Computed properties of TbLaFe4 (F-43m)

This crystal was derived from TbLaCo4 (F-43m; itself made from TbCo2 by substitution) by replacing Co by Fe.

Method
Structure relaxed by PBEsol in a DFT program. Relaxed separately: the machine-learned potential PET-OMat-S.

Computing times, on virtual CPUs of a shared Intel Xeon (Granite Rapids) server
Method | k-points | One run
PBEsol | 10×10×10 | 90 s on 4 CPUs
PET-OMat-S | n/a | under 1 s on 1 CPU
One run is the wall time to compute the 6-atom cell from scratch, at fixed geometry with those k-points, plus any analysis of its bands, orbitals and charges, which differs between methods.

The density of states is a broadened average over interpolated bands, and can be 20% or more from the value at the Fermi level itself. The orbitals' densities at the program's own Fermi level add up to more than the PBEsol density of states. Two such values in three are over 10% too low, and some by half. PBEsol: Without U the 4f levels lie too near the Fermi level. The spins were started parallel, and another order may lie lower.

Properties
Property | PBEsol | PET-OMat-S
Formation energy (eV/atom) | 0.008 | 0.027
Spin moment per atom (μB) | 2.14 | n/a
Volume per atom (Å³) | 15.38 | 16.91
Bulk modulus (GPa) | n/a | 69
Density of states within 0.4 eV of E_F (states/eV per atom) | 1.81 | n/a

It has no band gap in PBEsol, and the states at the Fermi level are mainly Fe d and Tb f.

Stability
At 0 K, PET-OMat-S finds no imaginary vibration in a supercell of 48 atoms.

Structure
The crystal is cubic (F-43m). Its primitive cell in POSCAR format:
TbLaFe4
1.0
0 3.5869 3.5869
3.5869 0 3.5869
3.5869 3.5869 0
Fe La Tb
4 1 1
Direct
0.3744 0.3744 0.3744
0.3744 0.8769 0.3744
0.8769 0.3744 0.3744
0.3744 0.3744 0.8769
0.75 0.75 0.75
0 0 0